Crystal record: LaGaGe (P-6m2)

LaGaGe was built from NdGaGe (P-6m2; itself made from NdAlSi by substitution) by replacing Nd by La.

How was it computed?
We optimised the atoms and lattice with plane-wave PBE in VASP, keeping the symmetry. For comparison we relaxed it with the machine-learned potential MACE-MPA-0.

Computing times, on virtual CPUs of a shared server
Method | k-points | One run
PBE (VASP) | 9×9×8 | 38 s on 2 CPUs
r2SCAN (VASP) | 9×9×8 | 5 min on 1 CPU
MACE-MPA-0 | n/a | under 1 s on 1 CPU
One run is the wall time to compute the 3-atom cell from scratch, at fixed geometry with those k-points, plus any analysis of its bands, orbitals and charges, which differs between methods.

A machine-learned potential finds that this structure, once disturbed, distorts and gains at least 28 meV per atom. The density of states is a broadened average over interpolated bands, and can be 20% or more from the value at the Fermi level itself. The orbitals' densities at the program's own Fermi level add up to more than the PBE density of states. Two such values in three are over 10% too low, and some by half. The Fermi velocity is from interpolated bands, which at times puts it 10 to 20% too low.

What does the calculation predict?
Property | PBE | MACE-MPA-0
Formation energy (eV/atom) | −0.737 | −0.744
Volume per atom (Å³) | 23.62 | 23.45
Bulk modulus (GPa) | n/a | 67
Density of states at E_F (states/eV per atom) | 0.27 | n/a
Mean Fermi velocity (10⁵ m/s) | 4.2 | n/a

It has no band gap in PBE.

What has been measured?
A sample of this composition has been made, with a cell that fits I41md (Ram et al., 2023).

What is known of its stability?
At 0 K, MACE-MPA-0 finds it unstable, with imaginary vibration at the zone centre (down to 77i cm⁻¹).

Where are the atoms?
The crystal is hexagonal (P-6m2). Its primitive cell in extended XYZ format, in Å:
3
Lattice="4.3413 0 0 -2.1707 3.7597 0 0 0 4.3415" pbc="T T T"
Ga 2.171 1.253 2.171
Ge 0 2.506 2.171
La 0 0 0